Crystal record: ZrGe2Si3N8 (Pm)

ZrGe2Si3N8 was modelled from Ge3Si3N8 (Pm; itself made from Si3N4 by substitution) by replacing 33.3% of the Ge by Zr in an ordered pattern.

Method
The geometry is from PBEsol (our DFT code, 420 eV cutoff) under symmetry constraints. Single-point runs followed with the hybrid HSE06@PBE (GPAW). Values from the machine-learned potential MACE-MPA-0 follow a separate relaxation.

Computing times, on virtual CPUs of a shared Intel Xeon (Granite Rapids) server
Method | k-points | One run
PBEsol (our DFT code) | 4×9×4 | 3.1 min on 1 CPU
r2SCAN (our DFT code) | 4×9×4 | 2.2 min on 1 CPU
HSE06@PBE (GPAW) | 2×5×2 | not given
MACE-MPA-0 | n/a | under 1 s on 1 CPU
One run is the wall time to compute the 14-atom cell from scratch, at fixed geometry with those k-points, plus any analysis of its bands, orbitals and charges, which differs between methods.

Structure
Monoclinic, Pm (No. 6), with a = 7.985 Å, b = 3.039 Å, c = 8.012 Å, β = 119.1°
N 1a (0.327, 0, 0.661), 1b (0.693, 1/2, 0.345), 1a (0.969, 0, 0.295), 1b (0.285, 1/2, 0.346), 1b (0.666, 1/2, 0.988), 1a (0.311, 0, 0.991), 1b (0.040, 1/2, 0.691), 1a (0.707, 0, 0.681)
Si 1a (0.223, 0, 0.411), 1b (0.836, 1/2, 0.238), 1a (0.169, 0, 0.749)
Zr 1b (0.405, 1/2, 0.169)
Ge 1a (0.589, 0, 0.833), 1b (0.780, 1/2, 0.602)

Properties
Property | Method and value
Band gap (eV) | PBEsol gives 2.43, HSE06@PBE gives 3.91
Formation energy (eV/atom) | PBEsol gives −0.817, MACE-MPA-0 gives −0.745
Volume per atom (Å³) | PBEsol gives 12.14, MACE-MPA-0 gives 12.37
Mean static permittivity | PBEsol gives 10.6
Bulk modulus (GPa) | MACE-MPA-0 gives 167

In PBEsol the gap is indirect; the valence edge is mainly N p. Local-orbital LDA in the program CP2K disagrees on the formation energy, giving −1.105 eV/atom.

Stability
At 0 K, PBEsol finds almost no stiffness against one strain. Its PBEsol energy of mixing from Ge3Si3N8 and Zr3Si3N8 in the Pm structure is +27 meV/atom.